AuAlSe2 (P-4m2)

AuAlSe2 was built from CuAlSe2 (P-4m2) by replacing Cu by Au.

Structure relaxed by r2SCAN+rVV10 in our DFT code. Also run on that structure: the hybrid HSE06 (our DFT code) and the hybrid HSEsol+SOC (our DFT code). Relaxed separately: rVV10 (VASP).

Computing times, on virtual CPUs of a shared AMD EPYC server
Method | k-points | One run
r2SCAN+rVV10 (our DFT code) | 6×6×4 | 22 s on 1 CPU
r2SCAN+rVV10 (VASP) | 6×6×4 | not given
rVV10 (VASP) | 6×6×4 | not given
MS2 (GPAW) | 6×6×4 | not given
TASK (GPAW) | 6×6×4 | not given
HSE06 (our DFT code) | 3×3×2 | 18 s on 1 CPU
HSEsol+SOC (our DFT code) | 3×3×2 | 84 s on 1 CPU
RPA@r2SCAN (VASP) | n/a | not given
One run is the wall time to compute the 4-atom cell from scratch, at fixed geometry with those k-points, plus any analysis of its bands, orbitals and charges, which differs between methods. The RPA's time for a cell covers about twenty starts of its program, on the primitive cell and several k-meshes, which count as one run.

A machine-learned potential finds that this structure, once disturbed, distorts and gains at least 98 meV per atom. HSEsol is HSE06's screened hybrid on PBEsol in place of PBE.

data_AuAlSe2
_symmetry_space_group_name_H-M 'P-4m2'
_symmetry_Int_Tables_number 115
_cell_length_a 4.005
_cell_length_b 4.005
_cell_length_c 5.664
_cell_angle_alpha 90
_cell_angle_beta 90
_cell_angle_gamma 90
loop_
_atom_site_label
_atom_site_fract_x
_atom_site_fract_y
_atom_site_fract_z
Al1 0.5 0.5 0
Au1 0 0 0
Se1 0 0.5 0.2923

At 0 K, r2SCAN+rVV10 finds it unstable, with imaginary vibration at the zone centre (down to 103i cm⁻¹). The RPA's numerical error is about 5 meV per atom in a crystal with a clear gap and 15 in one without, or at times three times that, so it doesn't resolve smaller differences. In RPA@r2SCAN (VASP), at the r2SCAN+rVV10 geometry, this crystal's formation energy from the elements is −0.384 eV/atom.

Property | Method and value
Band gap (eV) | r2SCAN+rVV10 gives 0.23, HSE06 gives 0.70, rVV10 gives 0.00, HSEsol+SOC gives 0.57
Formation energy (eV/atom) | r2SCAN+rVV10 gives −0.343, rVV10 gives −0.257
Volume per atom (Å³) | r2SCAN+rVV10 gives 22.71, rVV10 gives 23.62
Highest TO phonon at Γ (cm⁻¹) | r2SCAN+rVV10 gives 298, rVV10 gives 268

The r2SCAN+rVV10 gap is so narrow that the bands may be crossed or inverted. TASK in the program GPAW disagrees on the band gap, giving 1.07 eV.